Relaxed structures: Sn2Ge2SeSTe2

Hydrostatic pressure was applied to Sn2Ge2SeSTe2. The atoms and the lattice relaxed at each pressure.

Sn2Ge2SeSTe2 (Pm), relaxed in HSE06 (VASP):
{"group": "Pm", "cell": {"a": 7.208, "b": 4.162, "c": 7.645, "beta": 108.36}, "sites": [["Ge", "1a", 0.506, 0, 0.0029], ["Ge", "1b", 0.0097, 0.5, 0.0015], ["S", "1a", 0.7492, 0, 0.722], ["Se", "1b", 0.2518, 0.5, 0.7383], ["Sn", "1a", 0.0106, 0, 0.5377], ["Sn", "1b", 0.5297, 0.5, 0.5412], ["Te", "1a", 0.2424, 0, 0.2058], ["Te", "1b", 0.7427, 0.5, 0.2085]]}

Sn2Ge2SeSTe2 (Pm), relaxed in PBEsol (GPAW):
{"group": "Pm", "cell": {"a": 7.169, "b": 4.139, "c": 7.305, "beta": 109.12}, "sites": [["Ge", "1a", 0.5024, 0, 0.9912], ["Ge", "1b", 0.0058, 0.5, 0.9906], ["S", "1a", 0.754, 0, 0.7385], ["Se", "1b", 0.2547, 0.5, 0.7456], ["Sn", "1a", 0.0068, 0, 0.5294], ["Sn", "1b", 0.5294, 0.5, 0.5362], ["Te", "1a", 0.2447, 0, 0.214], ["Te", "1b", 0.7442, 0.5, 0.2125]]}

Sn2Ge2SeSTe2 (Pm), relaxed in r2SCAN (VASP):
{"group": "Pm", "cell": {"a": 7.218, "b": 4.168, "c": 7.728, "beta": 108.15}, "sites": [["Ge", "1a", 0.5072, 0, 0.0062], ["Ge", "1b", 0.0111, 0.5, 0.0048], ["S", "1a", 0.7479, 0, 0.7186], ["Se", "1b", 0.2503, 0.5, 0.735], ["Sn", "1a", 0.0115, 0, 0.5386], ["Sn", "1b", 0.5299, 0.5, 0.5421], ["Te", "1a", 0.242, 0, 0.2054], ["Te", "1b", 0.7421, 0.5, 0.2073]]}

Sn2Ge2SeSTe2 (Pm), at 1 GPa, relaxed in HSE06 (VASP):
{"group": "Pm", "cell": {"a": 7.176, "b": 4.144, "c": 7.506, "beta": 108.63}, "sites": [["Ge", "1a", 0.5048, 0, 0.9997], ["Ge", "1b", 0.0085, 0.5, 0.9983], ["S", "1a", 0.7507, 0, 0.7267], ["Se", "1b", 0.2527, 0.5, 0.7405], ["Sn", "1a", 0.0093, 0, 0.5351], ["Sn", "1b", 0.5293, 0.5, 0.5396], ["Te", "1a", 0.2432, 0, 0.2082], ["Te", "1b", 0.7435, 0.5, 0.2099]]}

Sn2Ge2SeSTe2 (Pm), at 1 GPa, relaxed in PBEsol (GPAW):
{"group": "Pm", "cell": {"a": 7.139, "b": 4.119, "c": 7.22, "beta": 109.21}, "sites": [["Ge", "1a", 0.5022, 0, 0.9885], ["Ge", "1b", 0.0045, 0.5, 0.988], ["S", "1a", 0.7549, 0, 0.7421], ["Se", "1b", 0.2553, 0.5, 0.7475], ["Sn", "1a", 0.0064, 0, 0.5277], ["Sn", "1b", 0.5286, 0.5, 0.5345], ["Te", "1a", 0.2454, 0, 0.2159], ["Te", "1b", 0.7447, 0.5, 0.2138]]}

Sn2Ge2SeSTe2 (Pm), at 1 GPa, relaxed in r2SCAN (VASP):
{"group": "Pm", "cell": {"a": 7.192, "b": 4.152, "c": 7.56, "beta": 108.49}, "sites": [["Ge", "1a", 0.5058, 0, 0.0025], ["Ge", "1b", 0.0102, 0.5, 0.0012], ["S", "1a", 0.7493, 0, 0.7235], ["Se", "1b", 0.2513, 0.5, 0.7375], ["Sn", "1a", 0.0101, 0, 0.5357], ["Sn", "1b", 0.5297, 0.5, 0.5402], ["Te", "1a", 0.2428, 0, 0.2084], ["Te", "1b", 0.7428, 0.5, 0.2091]]}

Sn2Ge2SeSTe2 (Pm), at 2 GPa, relaxed in HSE06 (VASP):
{"group": "Pm", "cell": {"a": 7.146, "b": 4.126, "c": 7.4, "beta": 108.81}, "sites": [["Ge", "1a", 0.5039, 0, 0.9967], ["Ge", "1b", 0.0075, 0.5, 0.9958], ["S", "1a", 0.7518, 0, 0.7306], ["Se", "1b", 0.2536, 0.5, 0.7423], ["Sn", "1a", 0.0084, 0, 0.533], ["Sn", "1b", 0.5291, 0.5, 0.5382], ["Te", "1a", 0.2438, 0, 0.2103], ["Te", "1b", 0.7439, 0.5, 0.211]]}

Sn2Ge2SeSTe2 (Pm), at 2 GPa, relaxed in PBEsol (GPAW):
{"group": "Pm", "cell": {"a": 7.104, "b": 4.1, "c": 7.153, "beta": 109.32}, "sites": [["Ge", "1a", 0.5021, 0, 0.986], ["Ge", "1b", 0.0029, 0.5, 0.9857], ["S", "1a", 0.7559, 0, 0.7454], ["Se", "1b", 0.2561, 0.5, 0.7492], ["Sn", "1a", 0.0062, 0, 0.526], ["Sn", "1b", 0.5278, 0.5, 0.5331], ["Te", "1a", 0.2459, 0, 0.2175], ["Te", "1b", 0.7451, 0.5, 0.2151]]}

Sn2Ge2SeSTe2 (Pm), at 2 GPa, relaxed in r2SCAN (VASP):
{"group": "Pm", "cell": {"a": 7.162, "b": 4.135, "c": 7.441, "beta": 108.7}, "sites": [["Ge", "1a", 0.5049, 0, 0.9993], ["Ge", "1b", 0.0093, 0.5, 0.9986], ["S", "1a", 0.7505, 0, 0.7278], ["Se", "1b", 0.252, 0.5, 0.7393], ["Sn", "1a", 0.009, 0, 0.5333], ["Sn", "1b", 0.5296, 0.5, 0.5387], ["Te", "1a", 0.2435, 0, 0.2108], ["Te", "1b", 0.7431, 0.5, 0.2103]]}

Sn2Ge2SeSTe2 (Pm), at 3 GPa, relaxed in HSE06 (VASP):
{"group": "Pm", "cell": {"a": 7.119, "b": 4.11, "c": 7.317, "beta": 108.94}, "sites": [["Ge", "1a", 0.5033, 0, 0.9944], ["Ge", "1b", 0.0068, 0.5, 0.9941], ["S", "1a", 0.7526, 0, 0.7337], ["Se", "1b", 0.2542, 0.5, 0.7435], ["Sn", "1a", 0.0078, 0, 0.5312], ["Sn", "1b", 0.5288, 0.5, 0.5372], ["Te", "1a", 0.2443, 0, 0.2121], ["Te", "1b", 0.7442, 0.5, 0.2118]]}

Sn2Ge2SeSTe2 (Pm), at 3 GPa, relaxed in PBEsol (GPAW):
{"group": "Pm", "cell": {"a": 7.074, "b": 4.081, "c": 7.096, "beta": 109.38}, "sites": [["Ge", "1a", 0.5025, 0, 0.9838], ["Ge", "1b", 0.0016, 0.5, 0.9837], ["S", "1a", 0.7564, 0, 0.7482], ["Se", "1b", 0.2567, 0.5, 0.7507], ["Sn", "1a", 0.0063, 0, 0.5248], ["Sn", "1b", 0.527, 0.5, 0.5319], ["Te", "1a", 0.2462, 0, 0.2188], ["Te", "1b", 0.7453, 0.5, 0.2161]]}

Sn2Ge2SeSTe2 (Pm), at 3 GPa, relaxed in r2SCAN (VASP):
{"group": "Pm", "cell": {"a": 7.132, "b": 4.117, "c": 7.347, "beta": 108.86}, "sites": [["Ge", "1a", 0.504, 0, 0.9967], ["Ge", "1b", 0.0084, 0.5, 0.9963], ["S", "1a", 0.7515, 0, 0.7314], ["Se", "1b", 0.2529, 0.5, 0.741], ["Sn", "1a", 0.0081, 0, 0.5314], ["Sn", "1b", 0.5292, 0.5, 0.5373], ["Te", "1a", 0.2441, 0, 0.2126], ["Te", "1b", 0.7437, 0.5, 0.2113]]}
